Relaxed structures: ZrWSn2S4

Biaxial strain was applied to ZrWSn2S4 in the (0001) plane. Positive strain is tensile. Indices refer to the conventional cell of the ordered crystal (P-6m2). The atoms and the rest of the lattice relaxed, so that the only stress is the imposed one.

ZrWSn2S4 (P-6m2), +0.75% biaxial strain in the (0001) plane, relaxed in rev-vdW-DF2 (VASP):
{"group": "P-6m2", "cell": {"a": 3.369, "c": 18.19}, "sites": [["S", "2i", "2/3", "1/3", 0.091], ["S", "2i", "2/3", "1/3", 0.4176], ["Sn", "2i", "2/3", "1/3", 0.2345], ["W", "1d", "1/3", "2/3", 0.5], ["Zr", "1a", 0, 0, 0]]}

ZrWSn2S4 (P-6m2), +1.5% biaxial strain in the (0001) plane, relaxed in rev-vdW-DF2 (VASP):
{"group": "P-6m2", "cell": {"a": 3.394, "c": 18.127}, "sites": [["S", "2i", "2/3", "1/3", 0.0908], ["S", "2i", "2/3", "1/3", 0.4178], ["Sn", "2i", "2/3", "1/3", 0.2351], ["W", "1d", "1/3", "2/3", 0.5], ["Zr", "1a", 0, 0, 0]]}

ZrWSn2S4 (P-6m2), +2.25% biaxial strain in the (0001) plane, relaxed in rev-vdW-DF2 (VASP):
{"group": "P-6m2", "cell": {"a": 3.419, "c": 18.058}, "sites": [["S", "2i", "2/3", "1/3", 0.0907], ["S", "2i", "2/3", "1/3", 0.418], ["Sn", "2i", "2/3", "1/3", 0.2357], ["W", "1d", "1/3", "2/3", 0.5], ["Zr", "1a", 0, 0, 0]]}

ZrWSn2S4 (P-6m2), +2.25% biaxial strain in the (0001) plane, other dimensions held, relaxed in rev-vdW-DF2 (VASP):
{"group": "P-6m2", "cell": {"a": 3.419, "c": 18.252}, "sites": [["S", "2i", "2/3", "1/3", 0.0899], ["S", "2i", "2/3", "1/3", 0.4187], ["Sn", "2i", "2/3", "1/3", 0.2336], ["W", "1d", "1/3", "2/3", 0.5], ["Zr", "1a", 0, 0, 0]]}
